Crystal record: Hg2SnF6 (P-31m)

Hg2SnF6 was derived from Li2NbF6 (P-31m) by replacing Nb by Sn, then replacing Li by Hg.

How was it computed?
Our DFT code relaxed the cell in PBE, with our DFT code's soft PAW datasets, plane waves to 420 eV, Gaussian smearing of 0.1 eV. That geometry also served for the hybrid HSE06 (our DFT code). A copy was also relaxed with the machine-learned potential SevenNet-0.

Computing times, on virtual CPUs of a shared Intel Xeon (Granite Rapids) server
Method | k-points | One run
PBE (our DFT code) | 7×7×6 | 60 s on 1 CPU
r2SCAN (our DFT code) | 7×7×6 | 27 s on 1 CPU
HSE06 (our DFT code) | 4×4×4 | 3.1 min on 1 CPU
SevenNet-0 | n/a | under 1 s on 1 CPU
One run is the wall time to compute the 9-atom cell from scratch, at fixed geometry with those k-points, plus any analysis of its bands, orbitals and charges, which differs between methods.

The HSE06 k-mesh misses a band edge, which was reached by a step of 0.22 eV along the PBE bands. Spin-orbit coupling is left out of the properties listed below, though the crystal holds Hg.

What does the calculation predict?
Band gap (eV): PBE gives 0.54, HSE06 gives 1.44
Formation energy (eV/atom): PBE gives −1.671, SevenNet-0 gives −1.650
Volume per atom (Å³): PBE gives 17.72, SevenNet-0 gives 17.62
Bulk modulus (GPa): PBE gives 52, SevenNet-0 gives 20

In PBE the gap is indirect; the valence edge is mainly F p and Sn s; the conduction edge is mainly Hg s and F p. In VASP, PBE gives a band gap of 0.45 eV. Local-orbital PBE+D3(BJ) in the program SIESTA has no result, as it relaxes the crystal to another structure.

What is known of its stability?
At 0 K, PBE finds it unstable, with imaginary vibration at the zone centre (down to 82i cm⁻¹).

Where are the atoms?
The crystal is trigonal (P-31m). Its primitive cell in POSCAR format:
Hg2SnF6
1.0
3.0305 0 5.2491
3.0305 0 -5.2491
0 5.0117 0
Hg F Sn
2 6 1
Direct
0.3333 0.6667 0.5
0.6667 0.3333 0.5
0.3265 0 0.262
0 0.3265 0.262
0 0.6735 0.738
0.6735 0.6735 0.262
0.6735 0 0.738
0.3265 0.3265 0.738
0 0 0